Relaxed structures: Bi3SbSe2Te4

In Bi3SbSe2Te4, every Bi atom was replaced by Sc, Ga or As. Each began in the structure of Bi3SbSe2Te4, and the atoms and the lattice relaxed within its symmetry.

Bi3SbSe2Te4 (Pm), relaxed in r2SCAN+D3(BJ) (VASP):
{"group": "Pm", "cell": {"a": 7.412, "b": 4.274, "c": 10.546, "beta": 103.53}, "sites": [["Bi", "1a", 0.3919, 0, 0.1754], ["Bi", "1b", 0.109, 0.5, 0.8234], ["Bi", "1b", 0.8939, 0.5, 0.1812], ["Sb", "1a", 0.6032, 0, 0.8184], ["Se", "1a", 0.9993, 0, 0.9989], ["Se", "1b", 0.5, 0.5, 0.9961], ["Te", "1a", 0.2249, 0, 0.6511], ["Te", "1a", 0.7832, 0, 0.3525], ["Te", "1b", 0.2842, 0.5, 0.3494], ["Te", "1b", 0.7104, 0.5, 0.6536]]}

Bi3SbSe2Te4 (Pm), relaxed in BEEF-vdW (VASP):
{"group": "Pm", "cell": {"a": 7.56, "b": 4.358, "c": 10.872, "beta": 103.37}, "sites": [["Bi", "1a", 0.391, 0, 0.1737], ["Bi", "1b", 0.11, 0.5, 0.8257], ["Bi", "1b", 0.8941, 0.5, 0.1803], ["Sb", "1a", 0.6023, 0, 0.8185], ["Se", "1a", 0.0012, 0, 0.9992], ["Se", "1b", 0.4987, 0.5, 0.9963], ["Te", "1a", 0.2267, 0, 0.656], ["Te", "1a", 0.7818, 0, 0.3473], ["Te", "1b", 0.2825, 0.5, 0.3447], ["Te", "1b", 0.7117, 0.5, 0.6582]]}

Bi3SbSe2Te4 (Pm), relaxed in r2SCAN+rVV10 (VASP):
{"group": "Pm", "cell": {"a": 7.422, "b": 4.28, "c": 10.57, "beta": 103.51}, "sites": [["Bi", "1a", 0.3917, 0, 0.1747], ["Bi", "1b", 0.1094, 0.5, 0.8245], ["Bi", "1b", 0.8937, 0.5, 0.1807], ["Sb", "1a", 0.6029, 0, 0.8182], ["Se", "1a", 0.9999, 0, 0.9992], ["Se", "1b", 0.4997, 0.5, 0.9964], ["Te", "1a", 0.2247, 0, 0.6516], ["Te", "1a", 0.7832, 0, 0.3521], ["Te", "1b", 0.284, 0.5, 0.349], ["Te", "1b", 0.7108, 0.5, 0.6537]]}

Sc3SbSe2Te4 (Pm), relaxed in rev-vdW-DF2 (VASP):
{"group": "Pm", "cell": {"a": 7.077, "b": 4.021, "c": 10.208, "beta": 103.72}, "sites": [["Sb", "1a", 0.5954, 0, 0.796], ["Sc", "1a", 0.3892, 0, 0.1768], ["Sc", "1b", 0.1279, 0.5, 0.8523], ["Sc", "1b", 0.8916, 0.5, 0.1726], ["Se", "1a", 0.0117, 0, 0.0072], ["Se", "1b", 0.491, 0.5, 0.0141], ["Te", "1a", 0.1966, 0, 0.6616], ["Te", "1a", 0.7799, 0, 0.3349], ["Te", "1b", 0.2729, 0.5, 0.3398], ["Te", "1b", 0.7438, 0.5, 0.6448]]}

Sc3SbSe2Te4 (Pm), relaxed in BEEF-vdW (VASP):
{"group": "Pm", "cell": {"a": 7.193, "b": 4.081, "c": 10.608, "beta": 103.4}, "sites": [["Sb", "1a", 0.5964, 0, 0.799], ["Sc", "1a", 0.3874, 0, 0.1724], ["Sc", "1b", 0.1309, 0.5, 0.8566], ["Sc", "1b", 0.8921, 0.5, 0.171], ["Se", "1a", 0.0144, 0, 0.0066], ["Se", "1b", 0.4862, 0.5, 0.0136], ["Te", "1a", 0.202, 0, 0.6724], ["Te", "1a", 0.7759, 0, 0.3239], ["Te", "1b", 0.2697, 0.5, 0.3292], ["Te", "1b", 0.7451, 0.5, 0.6552]]}

Sc3SbSe2Te4 (Pm), relaxed in HSE06+D3 (VASP):
{"group": "Pm", "cell": {"a": 7.065, "b": 4.018, "c": 10.325, "beta": 103.52}, "sites": [["Sb", "1a", 0.5957, 0, 0.7979], ["Sc", "1a", 0.389, 0, 0.1748], ["Sc", "1b", 0.1289, 0.5, 0.8536], ["Sc", "1b", 0.8898, 0.5, 0.1715], ["Se", "1a", 0.0136, 0, 0.0059], ["Se", "1b", 0.489, 0.5, 0.0131], ["Te", "1a", 0.2024, 0, 0.6676], ["Te", "1a", 0.7787, 0, 0.3298], ["Te", "1b", 0.2704, 0.5, 0.3335], ["Te", "1b", 0.7424, 0.5, 0.6524]]}

Ga3SbSe2Te4 (Pm), unstable to distortion according to a learned potential, relaxed in rev-vdW-DF2 (VASP) (doubtful: two programs disagree under rev-vdW-DF2):
{"group": "Pm", "cell": {"a": 7.083, "b": 4.04, "c": 10.316, "beta": 107.15}, "sites": [["Ga", "1a", 0.3746, 0, 0.1847], ["Ga", "1b", 0.1317, 0.5, 0.7827], ["Ga", "1b", 0.9376, 0.5, 0.1932], ["Sb", "1a", 0.607, 0, 0.8452], ["Se", "1a", 0.0024, 0, 0.0331], ["Se", "1b", 0.4124, 0.5, 0.9909], ["Te", "1a", 0.2137, 0, 0.6347], ["Te", "1a", 0.7701, 0, 0.3083], ["Te", "1b", 0.3128, 0.5, 0.3474], ["Te", "1b", 0.7377, 0.5, 0.6797]]}

SbAs3Se2Te4 (Pm), relaxed in r2SCAN+D3(BJ) (VASP):
{"group": "Pm", "cell": {"a": 6.955, "b": 4.009, "c": 10.159, "beta": 103.16}, "sites": [["As", "1a", 0.3906, 0, 0.1748], ["As", "1b", 0.1036, 0.5, 0.823], ["As", "1b", 0.8929, 0.5, 0.1721], ["Sb", "1a", 0.6139, 0, 0.8363], ["Se", "1a", 0.01, 0, 0.0031], ["Se", "1b", 0.4948, 0.5, 0.009], ["Te", "1a", 0.2084, 0, 0.6604], ["Te", "1a", 0.7792, 0, 0.3314], ["Te", "1b", 0.2761, 0.5, 0.3354], ["Te", "1b", 0.7305, 0.5, 0.6546]]}

SbAs3Se2Te4 (Pm), relaxed in rev-vdW-DF2 (VASP):
{"group": "Pm", "cell": {"a": 7.018, "b": 4.046, "c": 10.019, "beta": 103.44}, "sites": [["As", "1a", 0.3904, 0, 0.1779], ["As", "1b", 0.1055, 0.5, 0.8228], ["As", "1b", 0.894, 0.5, 0.1754], ["Sb", "1a", 0.6119, 0, 0.8306], ["Se", "1a", 0.0113, 0, 0.0032], ["Se", "1b", 0.4929, 0.5, 0.0088], ["Te", "1a", 0.2057, 0, 0.653], ["Te", "1a", 0.7813, 0, 0.3386], ["Te", "1b", 0.2782, 0.5, 0.3439], ["Te", "1b", 0.7289, 0.5, 0.6459]]}

SbAs3Se2Te4 (Pm), relaxed in BEEF-vdW (VASP):
{"group": "Pm", "cell": {"a": 7.135, "b": 4.09, "c": 10.545, "beta": 102.06}, "sites": [["As", "1a", 0.3995, 0, 0.1972], ["As", "1b", 0.0921, 0.5, 0.8041], ["As", "1b", 0.8687, 0.5, 0.1563], ["Sb", "1a", 0.6267, 0, 0.8446], ["Se", "1a", 0.9974, 0, 0.9988], ["Se", "1b", 0.5162, 0.5, 0.017], ["Te", "1a", 0.2149, 0, 0.6583], ["Te", "1a", 0.7754, 0, 0.3258], ["Te", "1b", 0.276, 0.5, 0.3405], ["Te", "1b", 0.7331, 0.5, 0.6572]]}

SbAs3Se2Te4 (Pm), relaxed in HSE06+D3 (VASP):
{"group": "Pm", "cell": {"a": 6.917, "b": 3.987, "c": 10.113, "beta": 103.02}, "sites": [["As", "1a", 0.396, 0, 0.1816], ["As", "1b", 0.0985, 0.5, 0.8154], ["As", "1b", 0.8882, 0.5, 0.1676], ["Sb", "1a", 0.6176, 0, 0.8398], ["Se", "1a", 0.0061, 0, 0.0031], ["Se", "1b", 0.5009, 0.5, 0.0124], ["Te", "1a", 0.2078, 0, 0.6582], ["Te", "1a", 0.7794, 0, 0.3312], ["Te", "1b", 0.2759, 0.5, 0.3367], ["Te", "1b", 0.7295, 0.5, 0.6541]]}
